Relaxed structures: Ga4AsSb3

One point defect at a time was put into Ga4AsSb3: Ga vacancy (site 1 of 6); Ga vacancy (site 3 of 6); Sb interstitial. The perfect cell has 32 atoms. Its lattice was held, and the atoms relaxed.

A neutral Ga vacancy (site 1 of 6) in Ga4AsSb3 (Cm), 32-atom cell, relaxed in r2SCAN:
31
Lattice="0 -8.5141 0 4.916 4.257 6.9319 -9.8397 -4.257 6.9374" pbc="T T T"
Sb -1.228 -2.121 0.899
Ga -1.327 -6.485 3.4
Ga -4.785 -8.517 3.478
Ga 2.538 -4.23 3.586
Ga -1.187 -2.04 3.596
Sb 1.215 -6.432 4.311
Sb -6.103 -6.342 4.32
Sb -2.48 -4.255 4.313
As -2.424 -8.514 4.367
Sb 1.336 -2.116 4.656
Ga -2.303 0.055 6.877
Ga -6.217 -6.278 6.958
Ga -2.367 -4.234 6.984
Ga -6.2 -2.227 6.981
Ga 4.817 -0.079 6.972
Ga 1.105 2.017 7.009
Sb 3.399 -2.233 7.613
As 0.025 -0.089 7.714
Sb -7.407 -8.519 7.846
Sb -3.694 -6.381 7.811
As -7.43 -4.257 7.78
Sb 0.188 -4.096 7.752
Sb -3.674 -2.074 7.772
Ga -0.021 0.044 10.169
Ga -7.426 -4.327 10.287
Ga -3.751 -6.48 10.446
Ga -3.695 -2.043 10.411
Sb -4.947 -4.239 11.249
As -4.893 -8.549 11.278
Sb -1.239 -6.395 11.265
Ga -4.869 0.007 13.781

A neutral Ga vacancy (site 1 of 6) in Ga4AsSb3 (Cm), 32-atom cell, relaxed in PBEsol:
31
Lattice="0 -8.4997 0 4.898 4.2498 6.9123 -9.8104 -4.2498 6.9226" pbc="T T T"
Sb -1.23 -2.117 0.894
Ga -4.762 -8.497 3.447
Ga -1.316 -6.474 3.388
Ga 2.511 -4.197 3.585
Ga -1.175 -2.036 3.581
Sb 1.218 -6.42 4.304
Sb -6.079 -6.331 4.307
Sb -2.47 -4.249 4.303
As -2.412 -8.499 4.355
Sb 1.31 -2.114 4.74
Ga -6.199 -6.268 6.941
Ga -2.276 0.051 6.86
Ga -2.341 -4.22 6.967
Ga -6.185 -2.224 6.964
Ga 4.782 -0.096 6.958
Ga 1.085 2.018 6.995
Sb 3.318 -2.237 7.589
Sb 0.238 -4.032 7.694
As 0.072 -0.142 7.666
Sb -7.393 -8.504 7.833
Sb -3.668 -6.37 7.787
As -7.418 -4.25 7.768
Sb -3.659 -2.067 7.751
Ga -0.024 0.044 10.123
Ga -7.43 -4.348 10.273
Ga -3.743 -6.472 10.42
Ga -3.692 -2.04 10.388
Sb -1.228 -6.378 11.226
Sb -4.947 -4.239 11.225
As -4.891 -8.532 11.252
Ga -4.873 -8.481 13.751

A neutral Ga vacancy (site 3 of 6) in Ga4AsSb3 (Cm), 32-atom cell, relaxed in r2SCAN:
31
Lattice="0 -8.5141 0 4.916 4.257 6.9319 -9.8397 -4.257 6.9374" pbc="T T T"
Ga -0.015 -4.257 0.038
Ga -1.387 -6.42 3.492
Ga -1.387 -2.094 3.492
Ga -4.856 -8.514 3.565
Sb -5.927 -10.885 4.302
As -2.465 -8.514 4.322
Sb 1.183 -6.391 4.305
Sb -5.927 -6.144 4.302
Sb -2.807 -4.257 4.341
Sb 1.183 -2.123 4.305
Ga -2.287 0 6.82
Ga -6.163 -6.279 6.931
Ga -9.755 -4.257 6.88
Ga -6.163 -2.235 6.931
Ga 1.092 -1.945 6.949
Ga 1.092 1.945 6.949
Ga -2.489 -4.257 6.981
Sb -7.344 -8.514 7.799
Sb -3.671 -6.446 7.836
As -7.39 -4.257 7.77
Sb 0.028 -4.257 7.801
Sb 3.626 -2.152 7.775
Sb -3.671 -2.068 7.836
Sb 3.626 2.152 7.775
As -0.07 0 7.922
Ga -7.384 -4.257 10.257
Ga -7.262 -8.514 10.47
Ga -3.6 -6.529 10.476
Ga -3.6 -1.985 10.476
As -4.875 -8.514 11.314
Sb -4.856 -4.257 11.25

A neutral Ga vacancy (site 3 of 6) in Ga4AsSb3 (Cm), 32-atom cell, relaxed in PBEsol:
31
Lattice="0 -8.4997 0 4.898 4.2498 6.9123 -9.8104 -4.2498 6.9226" pbc="T T T"
Ga -0.017 -4.25 0.044
Ga -1.394 -6.401 3.49
Ga -1.394 -2.099 3.49
Ga -4.861 -8.5 3.569
Sb -5.872 -10.93 4.261
As -2.465 -8.5 4.318
Sb 1.173 -6.38 4.298
Sb -5.872 -6.07 4.261
Sb -2.863 -4.25 4.306
Sb 1.173 -2.12 4.298
Ga -2.272 0 6.814
Ga -6.146 -6.265 6.889
Ga -9.722 -4.25 6.867
Ga -2.489 -4.25 6.946
Ga -6.146 -2.235 6.889
Ga 1.077 -1.931 6.94
Ga 1.077 1.931 6.94
Sb -7.313 -8.5 7.77
Sb -3.662 -6.436 7.815
As -7.364 -4.25 7.752
Sb 0.026 -4.25 7.781
Sb 3.607 -2.152 7.757
Sb -3.662 -2.063 7.815
Sb 3.607 2.152 7.757
As -0.072 0 7.977
Ga -7.359 -4.25 10.238
Ga -7.24 -8.5 10.443
Ga -3.579 -6.518 10.455
Ga -3.579 -1.982 10.455
Sb -4.832 -4.25 11.225
As -4.857 -8.5 11.285

A neutral Sb interstitial in Ga4AsSb3 (Cm), 32-atom cell, relaxed in r2SCAN:
33
Lattice="0 -8.5141 0 4.916 4.257 6.9319 -9.8397 -4.257 6.9374" pbc="T T T"
Sb -1.105 -6.409 0.832
Sb -1.105 -2.135 0.832
Ga 0.658 -4.272 2.89
Ga -4.771 -8.529 3.514
Ga -1.299 -6.519 3.467
Ga -1.299 -2.025 3.467
Sb -6.057 -10.666 4.333
As -2.449 -8.529 4.348
Sb -6.057 -6.392 4.333
Sb -2.41 -4.272 4.339
Sb 1.176 -6.823 4.418
Sb 1.176 -1.721 4.418
Sb 2.638 -4.272 4.862
Ga -2.279 -0.015 6.826
Ga -9.674 -8.529 6.852
Ga -6.092 -6.353 6.948
Ga -9.559 -4.272 6.904
Ga -6.092 -2.191 6.948
Ga -2.38 -4.272 6.985
Ga 1.263 -1.973 7.066
Ga 1.263 1.944 7.066
As -7.217 -4.272 7.69
Sb -3.594 -6.447 7.768
Sb 0.126 -4.272 7.789
Sb -3.594 -2.096 7.768
Sb -7.254 -8.529 7.873
As 0.005 -0.015 7.874
Ga -7.133 -4.272 10.089
Ga 0.041 -0.015 10.325
Ga -3.599 -6.475 10.381
Ga -3.599 -2.068 10.381
Sb -4.799 -4.272 11.168
As -4.578 -8.529 11.358

A neutral Sb interstitial in Ga4AsSb3 (Cm), 32-atom cell, relaxed in PBEsol:
33
Lattice="0 -8.4997 0 4.898 4.2498 6.9123 -9.8104 -4.2498 6.9226" pbc="T T T"
Sb -1.08 -6.395 0.815
Sb -1.08 -2.135 0.815
Ga 0.508 -4.265 2.885
Ga -1.318 -6.526 3.447
Ga -1.318 -2.003 3.447
Ga -4.777 -8.514 3.487
Sb -6.058 -10.646 4.316
As -2.458 -8.514 4.348
Sb -6.058 -6.383 4.316
Sb -2.398 -4.265 4.33
Sb 1.179 -6.801 4.377
Sb 1.179 -1.728 4.377
Sb 2.566 -4.265 4.947
Ga -2.265 -0.015 6.818
Ga -9.559 -8.514 6.874
Ga -6.078 -6.369 6.927
Ga -9.509 -4.265 6.874
Ga -6.078 -2.16 6.927
Ga -2.35 -4.265 6.973
Ga 1.273 -1.954 7.028
Ga 1.273 1.925 7.028
Sb -3.578 -6.433 7.734
As -7.166 -4.265 7.65
Sb 0.162 -4.265 7.745
Sb -3.578 -2.096 7.734
As 0.01 -0.015 7.854
Sb -7.17 -8.514 8
Ga -7.09 -4.265 10.052
Ga -3.615 -6.471 10.342
Ga -3.615 -2.058 10.342
Ga 0.034 -0.015 10.309
Sb -4.768 -4.265 11.165
As -4.624 -8.514 11.31
